Computed properties of RbCaF3 (P4/mbm)

The starting structure is a calculated one from the Alexandria database (agm003704805).

Method
Our DFT code relaxed the cell in HSE06, with our DFT code's soft PAW datasets, plane waves to 420 eV, Gaussian smearing of 0.02 eV. That geometry also served for G0W0@PBEsol (VASP). A copy was also relaxed with r2SCAN (our DFT code).

Computing times, on virtual CPUs of a shared AMD EPYC server
Method | k-points | One run
HSE06 (our DFT code) | 4×4×6 | 50 s on 2 CPUs
r2SCAN (our DFT code) | 4×4×6 | 29 s on 1 CPU
SCAN+rVV10 (VASP) | 4×4×6 | not given
r2SCAN+D3(BJ)-ATM (our DFT code) | 4×4×6 | 15 s on 1 CPU
HISS (our DFT code) | 2×2×3 | 28 s on 1 CPU
G0W0@PBEsol (VASP) | 3×3×4 | not given
One run is the wall time to compute the 10-atom cell from scratch, at fixed geometry with those k-points, plus any analysis of its bands, orbitals and charges, which differs between methods.

The G0W0@PBEsol gap is rough, as its basis and k-mesh aren't fully converged.

Properties
Property | HSE06 | G0W0@PBEsol | r2SCAN
Band gap (eV) | 8.64 | 9.95 | 7.50
Formation energy (eV/atom) | −3.571 | n/a | −3.723
Volume per atom (Å³) | 17.86 | n/a | 17.52
Harmonic-mean electron mass (m_e) | n/a | n/a | 0.510

In HSE06 the gap is indirect. Local-orbital LDA in the program SIESTA disagrees on the volume per atom, giving 16.25 Å³.

Experiment
A sample of this composition has been made, with a cell that fits Pm-3m (quoted by Moreira et al., 2007).

Stability
At 0 K, PBEsol in our DFT code finds no imaginary vibration at the zone centre, though the machine-learned potential PET-MAD-S 1.6 finds it unstable, with imaginary vibration in a supercell of 80 atoms (down to 26i cm⁻¹).

Structure
The crystal is tetragonal (P4/mbm). Its primitive cell in POSCAR format:
RbCaF3
1.0
6.3021 0 0
0 6.3021 0
0 0 4.4978
F Ca Rb
6 2 2
Direct
0 0 0.5
0.5 0.5 0.5
0.217 0.717 0
0.783 0.283 0
0.283 0.217 0
0.717 0.783 0
0 0 0
0.5 0.5 0
0 0.5 0.5
0.5 0 0.5